Relaxed structures: Cd2ZnSeTe2

Biaxial strain was applied to Cd2ZnSeTe2 in the (100) plane. Positive strain is tensile. Indices refer to the conventional cell of the ordered crystal (Imm2). On the tetragonal axes of the simpler crystal in which Se and Te aren't told apart, (100) is of the type {100}. The atoms and the rest of the lattice relaxed, so that the only stress is the imposed one.

Cd2ZnSeTe2 (Imm2), relaxed in PBE (VASP):
{"group": "Imm2", "cell": {"a": 4.463, "b": 4.492, "c": 19.028}, "sites": [["Cd", "2a", 0, 0, 0.679], ["Cd", "2a", 0, 0, 0.9959], ["Se", "2b", 0, 0.5, 0.7588], ["Te", "2b", 0, 0.5, 0.0868], ["Te", "2b", 0, 0.5, 0.4034], ["Zn", "2a", 0, 0, 0.3262]]}

Cd2ZnSeTe2 (Imm2), relaxed in LDA (CP2K):
{"group": "Imm2", "cell": {"a": 4.347, "b": 4.377, "c": 18.502}, "sites": [["Cd", "2a", 0, 0, 0.6795], ["Cd", "2a", 0, 0, 0.9958], ["Se", "2b", 0, 0.5, 0.7591], ["Te", "2b", 0, 0.5, 0.087], ["Te", "2b", 0, 0.5, 0.4029], ["Zn", "2a", 0, 0, 0.3257]]}

Cd2ZnSeTe2 (Imm2), +1% biaxial strain in the (100) plane, relaxed in r2SCAN (VASP):
{"group": "Imm2", "cell": {"a": 4.372, "b": 4.489, "c": 19.016}, "sites": [["Cd", "2a", 0, 0, 0.68], ["Cd", "2a", 0, 0, 0.9965], ["Se", "2b", 0, 0.5, 0.7584], ["Te", "2b", 0, 0.5, 0.0865], ["Te", "2b", 0, 0.5, 0.4024], ["Zn", "2a", 0, 0, 0.3262]]}

Cd2ZnSeTe2 (Imm2), +1% biaxial strain in the (100) plane, relaxed in PBEsol (Quantum ESPRESSO):
{"group": "Imm2", "cell": {"a": 4.343, "b": 4.458, "c": 18.828}, "sites": [["Cd", "2a", 0, 0, 0.68], ["Cd", "2a", 0, 0, 0.9965], ["Se", "2b", 0, 0.5, 0.7583], ["Te", "2b", 0, 0.5, 0.0863], ["Te", "2b", 0, 0.5, 0.4027], ["Zn", "2a", 0, 0, 0.3262]]}

Cd2ZnSeTe2 (Imm2), +1% biaxial strain in the (100) plane, relaxed in PBE (VASP):
{"group": "Imm2", "cell": {"a": 4.427, "b": 4.537, "c": 19.218}, "sites": [["Cd", "2a", 0, 0, 0.6793], ["Cd", "2a", 0, 0, 0.9965], ["Se", "2b", 0, 0.5, 0.7582], ["Te", "2b", 0, 0.5, 0.0863], ["Te", "2b", 0, 0.5, 0.403], ["Zn", "2a", 0, 0, 0.3266]]}

Cd2ZnSeTe2 (Imm2), +1% biaxial strain in the (100) plane, relaxed in LDA (CP2K):
{"group": "Imm2", "cell": {"a": 4.308, "b": 4.421, "c": 18.687}, "sites": [["Cd", "2a", 0, 0, 0.68], ["Cd", "2a", 0, 0, 0.9965], ["Se", "2b", 0, 0.5, 0.7585], ["Te", "2b", 0, 0.5, 0.0864], ["Te", "2b", 0, 0.5, 0.4025], ["Zn", "2a", 0, 0, 0.3263]]}

Cd2ZnSeTe2 (Imm2), +2% biaxial strain in the (100) plane, relaxed in r2SCAN (VASP):
{"group": "Imm2", "cell": {"a": 4.336, "b": 4.533, "c": 19.205}, "sites": [["Cd", "2a", 0, 0, 0.6803], ["Cd", "2a", 0, 0, 0.997], ["Se", "2b", 0, 0.5, 0.7579], ["Te", "2b", 0, 0.5, 0.0858], ["Te", "2b", 0, 0.5, 0.4021], ["Zn", "2a", 0, 0, 0.3269]]}

Cd2ZnSeTe2 (Imm2), +2% biaxial strain in the (100) plane, relaxed in PBEsol (Quantum ESPRESSO):
{"group": "Imm2", "cell": {"a": 4.305, "b": 4.502, "c": 19.015}, "sites": [["Cd", "2a", 0, 0, 0.6803], ["Cd", "2a", 0, 0, 0.9972], ["Se", "2b", 0, 0.5, 0.7577], ["Te", "2b", 0, 0.5, 0.0858], ["Te", "2b", 0, 0.5, 0.4023], ["Zn", "2a", 0, 0, 0.3267]]}

Cd2ZnSeTe2 (Imm2), +2% biaxial strain in the (100) plane, relaxed in PBE (VASP):
{"group": "Imm2", "cell": {"a": 4.393, "b": 4.582, "c": 19.408}, "sites": [["Cd", "2a", 0, 0, 0.6797], ["Cd", "2a", 0, 0, 0.9971], ["Se", "2b", 0, 0.5, 0.7577], ["Te", "2b", 0, 0.5, 0.0858], ["Te", "2b", 0, 0.5, 0.4027], ["Zn", "2a", 0, 0, 0.3271]]}

Cd2ZnSeTe2 (Imm2), +2% biaxial strain in the (100) plane, relaxed in LDA (CP2K):
{"group": "Imm2", "cell": {"a": 4.273, "b": 4.465, "c": 18.872}, "sites": [["Cd", "2a", 0, 0, 0.6803], ["Cd", "2a", 0, 0, 0.9971], ["Se", "2b", 0, 0.5, 0.7579], ["Te", "2b", 0, 0.5, 0.0858], ["Te", "2b", 0, 0.5, 0.4021], ["Zn", "2a", 0, 0, 0.3268]]}

Cd2ZnSeTe2 (Imm2), +3% biaxial strain in the (100) plane, relaxed in r2SCAN (VASP):
{"group": "Imm2", "cell": {"a": 4.304, "b": 4.578, "c": 19.393}, "sites": [["Cd", "2a", 0, 0, 0.6806], ["Cd", "2a", 0, 0, 0.9975], ["Se", "2b", 0, 0.5, 0.7574], ["Te", "2b", 0, 0.5, 0.0853], ["Te", "2b", 0, 0.5, 0.4018], ["Zn", "2a", 0, 0, 0.3273]]}

Cd2ZnSeTe2 (Imm2), +3% biaxial strain in the (100) plane, relaxed in PBEsol (Quantum ESPRESSO):
{"group": "Imm2", "cell": {"a": 4.273, "b": 4.546, "c": 19.201}, "sites": [["Cd", "2a", 0, 0, 0.6807], ["Cd", "2a", 0, 0, 0.9977], ["Se", "2b", 0, 0.5, 0.7572], ["Te", "2b", 0, 0.5, 0.0853], ["Te", "2b", 0, 0.5, 0.402], ["Zn", "2a", 0, 0, 0.3271]]}

Cd2ZnSeTe2 (Imm2), +3% biaxial strain in the (100) plane, relaxed in PBE (VASP):
{"group": "Imm2", "cell": {"a": 4.362, "b": 4.627, "c": 19.598}, "sites": [["Cd", "2a", 0, 0, 0.6799], ["Cd", "2a", 0, 0, 0.9976], ["Se", "2b", 0, 0.5, 0.7573], ["Te", "2b", 0, 0.5, 0.0853], ["Te", "2b", 0, 0.5, 0.4025], ["Zn", "2a", 0, 0, 0.3274]]}

Cd2ZnSeTe2 (Imm2), +3% biaxial strain in the (100) plane, relaxed in LDA (CP2K):
{"group": "Imm2", "cell": {"a": 4.24, "b": 4.508, "c": 19.057}, "sites": [["Cd", "2a", 0, 0, 0.6807], ["Cd", "2a", 0, 0, 0.9976], ["Se", "2b", 0, 0.5, 0.7574], ["Te", "2b", 0, 0.5, 0.0853], ["Te", "2b", 0, 0.5, 0.4018], ["Zn", "2a", 0, 0, 0.3272]]}

Cd2ZnSeTe2 (Imm2), +3% biaxial strain in the (100) plane, other dimensions held, relaxed in r2SCAN (VASP):
{"group": "Imm2", "cell": {"a": 4.41, "b": 4.578, "c": 19.393}, "sites": [["Cd", "2a", 0, 0, 0.6798], ["Cd", "2a", 0, 0, 0.9967], ["Se", "2b", 0, 0.5, 0.758], ["Te", "2b", 0, 0.5, 0.0861], ["Te", "2b", 0, 0.5, 0.4025], ["Zn", "2a", 0, 0, 0.3268]]}

Cd2ZnSeTe2 (Imm2), +3% biaxial strain in the (100) plane, other dimensions held, relaxed in PBEsol (Quantum ESPRESSO):
{"group": "Imm2", "cell": {"a": 4.38, "b": 4.546, "c": 19.201}, "sites": [["Cd", "2a", 0, 0, 0.6799], ["Cd", "2a", 0, 0, 0.9969], ["Se", "2b", 0, 0.5, 0.7578], ["Te", "2b", 0, 0.5, 0.086], ["Te", "2b", 0, 0.5, 0.4028], ["Zn", "2a", 0, 0, 0.3266]]}

Cd2ZnSeTe2 (Imm2), +3% biaxial strain in the (100) plane, other dimensions held, relaxed in PBE (VASP):
{"group": "Imm2", "cell": {"a": 4.463, "b": 4.627, "c": 19.598}, "sites": [["Cd", "2a", 0, 0, 0.6792], ["Cd", "2a", 0, 0, 0.9968], ["Se", "2b", 0, 0.5, 0.7578], ["Te", "2b", 0, 0.5, 0.086], ["Te", "2b", 0, 0.5, 0.4032], ["Zn", "2a", 0, 0, 0.327]]}

Cd2ZnSeTe2 (Imm2), +3% biaxial strain in the (100) plane, other dimensions held, relaxed in LDA (CP2K):
{"group": "Imm2", "cell": {"a": 4.347, "b": 4.508, "c": 19.057}, "sites": [["Cd", "2a", 0, 0, 0.6798], ["Cd", "2a", 0, 0, 0.9968], ["Se", "2b", 0, 0.5, 0.7581], ["Te", "2b", 0, 0.5, 0.086], ["Te", "2b", 0, 0.5, 0.4026], ["Zn", "2a", 0, 0, 0.3267]]}
